Relaxed structures: HfSSe

In HfSSe, one Hf atom in 9 was replaced by V, Sb or Ta. All runs used one cell of 27 atoms, in which the atoms and the lattice relaxed.

V substituting for Hf in HfSSe (P3m1), 1 in 9, spin-polarized, relaxed in PBE+D3(BJ) (VASP):
{"group": "R3m", "cell": {"a": 10.845, "c": 17.736}, "sites": [["Hf", "3a", 0, 0, 0.2168], ["Hf", "3a", 0, 0, 0.552], ["Hf", "18c", 0.0003, 0.3299, 0.8839], ["S", "9b", 0.1052, 0.2103, 0.8073], ["S", "9b", 0.11, 0.555, 0.8046], ["S", "9b", 0.1109, 0.5555, 0.1378], ["Se", "9b", 0.2138, 0.1069, 0.9762], ["Se", "9b", 0.2216, 0.4432, 0.3104], ["Se", "9b", 0.222, 0.444, 0.9771], ["V", "3a", 0, 0, 0.8879]]}

Sb substituting for Hf in HfSSe (P3m1), 1 in 9, relaxed in PBE+D3(BJ) (VASP):
{"group": "R3m", "cell": {"a": 11.037, "c": 17.759}, "sites": [["Hf", "3a", 0, 0, 0.2184], ["Hf", "3a", 0, 0, 0.5495], ["Hf", "18c", 0.0011, 0.3368, 0.8825], ["S", "9b", 0.1096, 0.5548, 0.4745], ["S", "9b", 0.11, 0.2201, 0.1376], ["S", "9b", 0.111, 0.222, 0.4714], ["Sb", "3a", 0, 0, 0.8986], ["Se", "9b", 0.214, 0.428, 0.6453], ["Se", "9b", 0.2212, 0.1106, 0.6421], ["Se", "9b", 0.222, 0.111, 0.3087]]}

Ta substituting for Hf in HfSSe (P3m1), 1 in 9, spin-polarized, relaxed in PBE+D3(BJ) (VASP):
{"group": "R3m", "cell": {"a": 10.855, "c": 17.795}, "sites": [["Hf", "3a", 0, 0, 0.2179], ["Hf", "3a", 0, 0, 0.5504], ["Hf", "18c", 0.0002, 0.3326, 0.8844], ["S", "9b", 0.107, 0.214, 0.8058], ["S", "9b", 0.1099, 0.5549, 0.1377], ["S", "9b", 0.1107, 0.5553, 0.8045], ["Se", "9b", 0.218, 0.109, 0.9776], ["Se", "9b", 0.2218, 0.4437, 0.977], ["Se", "9b", 0.2222, 0.1111, 0.6434], ["Ta", "3a", 0, 0, 0.8874]]}
